Relaxed structures: GdNiSb2

In GdNiSb2, every Sb atom was replaced by P, As, Pb or Bi. Each began in the structure of GdNiSb2, and the atoms and the lattice relaxed within its symmetry.

GdNiPb2 (P4/nmm), held on the lattice of GdNiSb2, spin-polarized, relaxed in PBEsol (VASP):
{"group": "P4/nmm", "origin": 2, "cell": {"a": 4.312, "c": 9.339}, "sites": [["Gd", "2c", 0.25, 0.25, 0.78], ["Ni", "2a", 0.25, 0.75, 0], ["Pb", "2b", 0.25, 0.75, 0.5], ["Pb", "2c", 0.25, 0.25, 0.1623]]}
